Triclinic LiHZnP2O7 from first principles

LiHZnP2O7 was built from NaHZnP2O7 (P-1) by replacing Na by Li.

Method
Structure relaxed by PBE in the program VASP. Also run on that structure: the hybrid HSE06@PBE (GPAW). Relaxed separately: the machine-learned potential MACE-MPA-0.

Computing times, on virtual CPUs of a shared server
Method | k-points | One run
PBE (VASP) | 4×4×4 | not given
HSE06@PBE (GPAW) | 2×2×2 | 6.5 min on 4 CPUs
MACE-MPA-0 | n/a | under 1 s on 1 CPU
One run is the wall time to compute the 24-atom cell from scratch, at fixed geometry with those k-points, plus any analysis of its bands, orbitals and charges, which differs between methods.

The formation energy's elemental references include orthorhombic P.

Properties
Method | Band gap (eV) | Formation energy (eV/atom) | Volume per atom (Å³) | Bulk modulus (GPa)
PBE | 4.54 | −1.985 | 10.70 | n/a
HSE06@PBE | 6.45 | n/a | n/a | n/a
MACE-MPA-0 | n/a | −2.141 | 10.76 | 60

In PBE the gap is indirect; the valence edge is mainly O p; the conduction edge is mainly Zn s and O s.

Stability
At 0 K, MACE-MPA-0 finds no imaginary vibration at the zone centre.

Structure
data_LiHZnP2O7
_symmetry_space_group_name_H-M 'P-1'
_symmetry_Int_Tables_number 2
_cell_length_a 6.414
_cell_length_b 6.421
_cell_length_c 6.862
_cell_angle_alpha 82.14
_cell_angle_beta 66.99
_cell_angle_gamma 82.67
loop_
_atom_site_label
_atom_site_fract_x
_atom_site_fract_y
_atom_site_fract_z
H1 0.9072 0.3203 0.2081
O1 0.2768 0.5282 0.4029
O2 0.1358 0.1673 0.4552
O3 0.0727 0.4435 0.1706
O4 0.4114 0.0941 0.7597
O5 0.767 0.2152 0.2723
O6 0.4613 0.2758 0.1151
O7 0.1611 0.8826 0.1023
Li1 0.1278 0.2812 0.7396
P1 0.2264 0.362 0.2934
P2 0.6735 0.1195 0.1279
Zn1 0.2486 0.8487 0.3791